Computed properties of HgIn2PbI2Cl2 (Cm)

This crystal was derived from HgIn2PbCl4 (C2/m) by replacing 50% of the Cl by I in an ordered pattern.

The geometry is from r2SCAN (VASP, 450 eV cutoff) under symmetry constraints. Single-point runs followed with the hybrid HSE06 (VASP). Values from PBEsol (GPAW) follow a separate relaxation.

Computing times, on virtual CPUs of a shared Intel Xeon server
Method | k-points | One run
r2SCAN (VASP) | 7×7×3 | not given
r2SCAN (GPAW) | 7×7×3 | 5.4 min on 8 CPUs
PBEsol (GPAW) | 7×7×3 | 3 min on 4 CPUs
LAK (VASP) | 7×7×3 | not given
HSE06 (VASP) | 4×4×2 | not given
One run is the wall time to compute the 8-atom cell from scratch, at fixed geometry with those k-points, plus any analysis of its bands, orbitals and charges, which differs between methods.

Spin-orbit coupling is left out of the properties listed below, though the crystal holds Hg, I and Pb. The formation energy's elemental references include the I2 molecule.

The crystal is monoclinic (Cm). Its primitive cell in JSON:
{"lattice_angstrom": [[6.8427, -2.2644, -0.2041], [6.8427, 2.2644, -0.2041], [-3.8626, 0.0, 9.1757]], "species": ["Cl", "Cl", "I", "I", "In", "In", "Hg", "Pb"], "fractional": [[0.1679, 0.1679, 0.3022], [0.6207, 0.6207, 0.9308], [0.8303, 0.8303, 0.6647], [0.3729, 0.3729, 0.0662], [0.1745, 0.1745, 0.7182], [0.8127, 0.8127, 0.3182], [0.5033, 0.5033, 0.497], [0.0177, 0.0177, 0.0028]]}

At 0 K, the machine-learned potential PET-OMat-S+D3(BJ) finds no imaginary vibration in a supercell of 32 atoms. Its r2SCAN energy of mixing from HgIn2PbCl4 and HgIn2PbI4 in the C2/m structure is +10 meV/atom.

Method | Band gap (eV) | Formation energy (eV/atom) | Volume per atom (Å³) | Harmonic-mean electron mass (m_e)
r2SCAN | 1.64 | −0.809 | 35.10 | 0.403
HSE06 | 1.82 | n/a | n/a | n/a
PBEsol | 0.99 | −0.692 | 31.93 | 0.324

In r2SCAN the gap is indirect; the valence edge is mainly In s, Hg s and I p.